Crystal record: Pb3S2Te (Cmcm)

Pb3S2Te was modelled from Pb3S2Te (I4/mmm; itself made from PbS by substitution) by rearranging the S and Te atoms into a pattern of space group Cmcm.

The DFT code relaxed the cell in LDA, with the DFT code's soft PAW datasets, plane waves to 420 eV, Gaussian smearing of 0.02 eV. A copy was also relaxed with the machine-learned potential PET-OMat-S and r2SCAN+rVV10.

Computing times, on virtual CPUs of a shared Intel Xeon (Granite Rapids) server
Method | k-points | One run
LDA | 5×5×5 | 2.3 min on 1 CPU
r2SCAN+rVV10 | 5×5×5 | 66 s on 2 CPUs
PBE0 | 3×3×3 | 4.2 min on 2 CPUs
PET-OMat-S | n/a | under 1 s on 1 CPU
One run is the wall time to compute the 12-atom cell from scratch, at fixed geometry with those k-points, plus any analysis of its bands, orbitals and charges, which differs between methods.

A machine-learned potential finds that this structure, once disturbed, distorts and gains at least 12 meV per atom. Spin-orbit coupling is left out of the properties listed below, though the crystal holds Pb and Te. The formation energy's elemental references include the S8 molecule.

{"space_group": "Cmcm (No. 63)", "abc_angstrom": [6.067, 18.025, 6.06], "angles": [90, 90, 90], "sites": [["S", "4c", 0, 0.7456, 0.25], ["S", "4c", 0, 0.4179, 0.25], ["Te", "4c", 0, 0.0824, 0.25], ["Pb", "4c", 0, 0.5797, 0.25], ["Pb", "4c", 0, 0.0957, 0.75], ["Pb", "4c", 0, 0.2588, 0.25]]}

Property | Method and value
Band gap (eV) | LDA gives 0.00, r2SCAN+rVV10 gives 0.43
Formation energy (eV/atom) | LDA gives −0.476, PET-OMat-S gives −0.455, r2SCAN+rVV10 gives −0.595
Volume per atom (Å³) | LDA gives 27.61, PET-OMat-S gives 30.04, r2SCAN+rVV10 gives 29.05

It has no band gap in LDA.

At 0 K, PET-OMat-S finds it unstable, with imaginary vibration at the zone centre (down to 62i cm⁻¹).